Monoclinic AlNbO4 from first principles

AlNbO4 was derived from LaNbO4 (C2/c) by replacing La by Al.

Method
Structure relaxed by PBEsol in the program VASP. Also run on that structure: the hybrid HSE06@PBE (GPAW).

Computing times, on virtual CPUs of a shared server
Method | k-points | One run
PBEsol (VASP) | 5×5×7 | not given
HSE06@PBE (GPAW) | 3×3×4 | 4.2 min on 4 CPUs
One run is the wall time to compute the 12-atom cell from scratch, at fixed geometry with those k-points, plus any analysis of its bands, orbitals and charges, which differs between methods.

The cell's proportions changed by 27% as it relaxed. The thermal expansion is from quasi-harmonic theory to first order, for the perfect crystal. Against 85 measured crystals, PBEsol's mean coefficient was typically 8% off in insulators and 12% in metals, mostly too low, and one time in ten a quarter off or more. The phonons were computed in supercells, with k-meshes of their own. The learned potential's expansion is only a rough guide: typically 10% off PBEsol's, and at times a third or more.

Structure
The crystal is monoclinic (C2/c). Its primitive cell in extended XYZ format, in Å:
12
Lattice="3.5695 -5.0311 -0.1578 3.5695 5.0311 -0.1578 -3.4979 0 3.2917" pbc="T T T"
O 4.819 -0.446 0.371
O 0.571 -0.446 0.959
O -1.178 0.446 2.605
O 3.07 0.446 2.017
O 2.713 -2.131 2.153
O -0.821 -2.131 2.469
O 0.928 2.131 0.823
O 4.462 2.131 0.507
Nb 0.946 3.853 2.311
Nb 2.695 -3.853 0.665
Al 0.946 -1.613 2.311
Al 2.695 1.613 0.665

Properties
Method | Band gap (eV) | Formation energy (eV/atom) | Volume per atom (Å³) | Mean linear thermal expansion coefficient at 300 K (10⁻⁶/K)
PBEsol | 2.64 | −2.895 | 9.39 | 9.37
HSE06@PBE | 4.74 | n/a | n/a | n/a

In PBEsol the gap is indirect; the valence edge is mainly O p; the conduction edge is mainly Nb d.

Experiment
A sample of this composition has been made, with a cell that fits C2/m (Powder Diffraction, 1991).

Stability
At 0 K, PBEsol finds no imaginary vibration at the zone centre.